TiNbWN3 (Cm)

The starting structure is that of NbN (P-6m2), with 1/3 of the Nb replaced by W and 1/3 of the Nb replaced by Ti in one ordered arrangement.

We optimised the atoms and lattice with plane-wave PBEsol in our DFT code, keeping the symmetry. We then ran the hybrid HSE06 (our DFT code) on the result. For comparison we relaxed it with the machine-learned potential PET-OMAD-S.

Computing times, on virtual CPUs of a shared AMD EPYC server
Method | k-points | One run
PBEsol (our DFT code) | 15×15×7 | 2.2 min on 1 CPU
r2SCAN (our DFT code) | 15×15×7 | 2.6 min on 1 CPU
MS-PBEl (VASP) | 15×15×7 | not given
HSE06 (our DFT code) | 12×12×6 | 65 s on 6 CPUs
PET-OMAD-S | n/a | 1 s on 1 CPU
One run is the wall time to compute the 6-atom cell from scratch, at fixed geometry with those k-points, plus any analysis of its bands, orbitals and charges, which differs between methods.

HSE06 tends to make a metal's bands too wide and its moments too large, so a GGA is often nearer to measurement. The density of states is a broadened average over interpolated bands, and can be 20% or more from the value at the Fermi level itself.

The crystal is monoclinic (Cm). Its primitive cell in fractional coordinates:
a, b, c = 4.013, 4.013, 5.703 Å; α, β, γ = 101.36°, 101.36°, 41.96°
N 0.889 0.889 0.2243
N 0.2253 0.2253 0.5602
N 0.5521 0.5521 0.883
Ti 0.2785 0.2785 0.9424
Nb 0.6095 0.6095 0.2749
W 0.9455 0.9455 0.6152

Property | PBEsol | HSE06 | PET-OMAD-S
Formation energy (eV/atom) | −1.255 | n/a | −1.265
Volume per atom (Å³) | 10.00 | n/a | 10.02
Bulk modulus (GPa) | 348 | n/a | 309
Density of states at E_F (states/eV per atom) | 0.13 | 0.03 | n/a
Shear modulus (GPa) | 245 | n/a | 210
Debye temperature from elasticity (K) | 750 | n/a | 697
Highest phonon at Γ (cm⁻¹) | 643 | n/a | 634

It has no band gap in PBEsol, and the states at the Fermi level are mainly Ti d, Nb d and W d. It has none in HSE06 either.

At 0 K, PBEsol finds no imaginary vibration in a supercell of 300 atoms.